Relaxed structures: MgZnO2

In strained MgZnO2, one O atom in 14 (next to 3 Mg and 1 Zn) was replaced by N, P or Cl. All runs used one cell of 28 atoms, in which the atoms and the lattice normal to the strained plane relaxed.

N substituting for O (next to 3 Mg and 1 Zn) in MgZnO2 (R3m), under +3% of biaxial strain in the (0001) plane ({111} on the underlying cubic axes), 1 in 14, spin-polarized, relaxed in PBE (Quantum ESPRESSO):
{"group": "R3", "cell": {"a": 8.912, "c": 15.558}, "sites": [["Mg", "3a", 0, 0, 0.8596], ["Mg", "9b", 0.044, 0.8067, 0.5267], ["Mg", "9b", 0.1375, 0.4215, 0.8611], ["N", "3a", 0, 0, 0.2286], ["O", "3a", 0, 0, 0.7312], ["O", "9b", 0.0443, 0.8101, 0.8961], ["O", "9b", 0.0469, 0.8099, 0.3971], ["O", "9b", 0.142, 0.4277, 0.7317], ["O", "9b", 0.1428, 0.4333, 0.2291], ["Zn", "3a", 0, 0, 0.359], ["Zn", "9b", 0.047, 0.8109, 0.0247], ["Zn", "9b", 0.1432, 0.4294, 0.3573]]}

P substituting for O (next to 3 Mg and 1 Zn) in MgZnO2 (R3m), under +3% of biaxial strain in the (0001) plane ({111} on the underlying cubic axes), 1 in 14, spin-polarized, relaxed in PBE (Quantum ESPRESSO):
{"group": "R3", "cell": {"a": 8.912, "c": 16.034}, "sites": [["Mg", "3a", 0, 0, 0.8586], ["Mg", "9b", 0.0366, 0.798, 0.5291], ["Mg", "9b", 0.1071, 0.3843, 0.8495], ["O", "3a", 0, 0, 0.7324], ["O", "9b", 0.0434, 0.814, 0.898], ["O", "9b", 0.0468, 0.8005, 0.405], ["O", "9b", 0.1358, 0.4201, 0.7268], ["O", "9b", 0.1429, 0.4402, 0.2297], ["P", "3a", 0, 0, 0.2336], ["Zn", "3a", 0, 0, 0.3732], ["Zn", "9b", 0.0488, 0.8117, 0.0248], ["Zn", "9b", 0.1493, 0.4272, 0.3545]]}

Cl substituting for O (next to 3 Mg and 1 Zn) in MgZnO2 (R3m), under +3% of biaxial strain in the (0001) plane ({111} on the underlying cubic axes), 1 in 14, relaxed in PBE (Quantum ESPRESSO):
{"group": "R3", "cell": {"a": 8.912, "c": 16.03}, "sites": [["Cl", "3a", 0, 0, 0.2317], ["Mg", "3a", 0, 0, 0.859], ["Mg", "9b", 0.0405, 0.8021, 0.5281], ["Mg", "9b", 0.107, 0.3839, 0.8495], ["O", "3a", 0, 0, 0.733], ["O", "9b", 0.0448, 0.8116, 0.8968], ["O", "9b", 0.0471, 0.8057, 0.4021], ["O", "9b", 0.14, 0.4253, 0.7287], ["O", "9b", 0.1427, 0.4355, 0.2294], ["Zn", "3a", 0, 0, 0.3846], ["Zn", "9b", 0.048, 0.8107, 0.0239], ["Zn", "9b", 0.1474, 0.4301, 0.3555]]}
